Relaxed structures: HfSnPt2Se8

In HfSnPt2Se8, every Se atom was replaced by S or Te. Each began in the structure of HfSnPt2Se8, and the atoms and the lattice relaxed within its symmetry.

HfSnPt2S8 (P2/m), relaxed in rev-vdW-DF2 (VASP):
{"group": "P2/m", "cell": {"a": 6.127, "b": 3.621, "c": 11.161, "beta": 90.41}, "sites": [["Hf", "1h", 0.5, 0.5, 0.5], ["Pt", "1a", 0, 0, 0], ["Pt", "1c", 0, 0, 0.5], ["S", "2m", 0.3125, 0, 0.8709], ["S", "2m", 0.3227, 0, 0.3706], ["S", "2n", 0.1468, 0.5, 0.6215], ["S", "2n", 0.1472, 0.5, 0.1173], ["Sn", "1e", 0.5, 0.5, 0]]}

HfSnPt2Te8 (P2/m), unstable to distortion according to a learned potential, relaxed in rev-vdW-DF2 (VASP):
{"group": "P2/m", "cell": {"a": 7.041, "b": 4.076, "c": 11.852, "beta": 90.51}, "sites": [["Hf", "1h", 0.5, 0.5, 0.5], ["Pt", "1a", 0, 0, 0], ["Pt", "1c", 0, 0, 0.5], ["Sn", "1e", 0.5, 0.5, 0], ["Te", "2m", 0.3116, 0, 0.1427], ["Te", "2m", 0.326, 0, 0.6394], ["Te", "2n", 0.1414, 0.5, 0.8757], ["Te", "2n", 0.1469, 0.5, 0.374]]}

HfSnPt2S8 (P2/m), held on the lattice of HfSnPt2Se8, relaxed in r2SCAN+rVV10 (VASP):
{"group": "P2/m", "cell": {"a": 6.391, "b": 3.763, "c": 11.886, "beta": 90.04}, "sites": [["Hf", "1h", 0.5, 0.5, 0.5], ["Pt", "1a", 0, 0, 0], ["Pt", "1c", 0, 0, 0.5], ["S", "2m", 0.312, 0, 0.8857], ["S", "2m", 0.3205, 0, 0.3866], ["S", "2n", 0.1441, 0.5, 0.1051], ["S", "2n", 0.1452, 0.5, 0.6068], ["Sn", "1e", 0.5, 0.5, 0]]}

HfSnPt2S8 (P2/m), held on the lattice of HfSnPt2Se8, relaxed in rev-vdW-DF2 (VASP):
{"group": "P2/m", "cell": {"a": 6.423, "b": 3.79, "c": 11.571, "beta": 90.17}, "sites": [["Hf", "1h", 0.5, 0.5, 0.5], ["Pt", "1a", 0, 0, 0], ["Pt", "1c", 0, 0, 0.5], ["S", "2m", 0.31, 0, 0.8814], ["S", "2m", 0.3207, 0, 0.383], ["S", "2n", 0.143, 0.5, 0.1084], ["S", "2n", 0.1459, 0.5, 0.6099], ["Sn", "1e", 0.5, 0.5, 0]]}
